Relaxed structures: ZrC

In ZrC, every C atom was replaced by B or N. Each began in the structure of ZrC, and the atoms and the lattice relaxed within its symmetry.

ZrC (Fm-3m), relaxed in PW91 (GPAW):
{"group": "Fm-3m", "cell": {"a": 4.701}, "sites": [["C", "4b", 0, 0, 0.5], ["Zr", "4a", 0, 0, 0]]}

ZrB (Fm-3m), relaxed in PBE (VASP):
{"group": "Fm-3m", "cell": {"a": 4.905}, "sites": [["B", "4b", 0, 0, 0.5], ["Zr", "4a", 0, 0, 0]]}

ZrB (Fm-3m), relaxed in PW91 (GPAW):
{"group": "Fm-3m", "cell": {"a": 4.9}, "sites": [["B", "4b", 0, 0, 0.5], ["Zr", "4a", 0, 0, 0]]}

ZrN (Fm-3m), relaxed in PW91 (GPAW):
{"group": "Fm-3m", "cell": {"a": 4.583}, "sites": [["N", "4b", 0, 0, 0.5], ["Zr", "4a", 0, 0, 0]]}

ZrB (Fm-3m), held on the lattice of ZrC, relaxed in PBE (VASP):
{"group": "Fm-3m", "cell": {"a": 4.71}, "sites": [["B", "4b", 0, 0, 0.5], ["Zr", "4a", 0, 0, 0]]}

ZrB (Fm-3m), held on the lattice of ZrC, relaxed in PW91 (GPAW):
{"group": "Fm-3m", "cell": {"a": 4.701}, "sites": [["B", "4b", 0, 0, 0.5], ["Zr", "4a", 0, 0, 0]]}
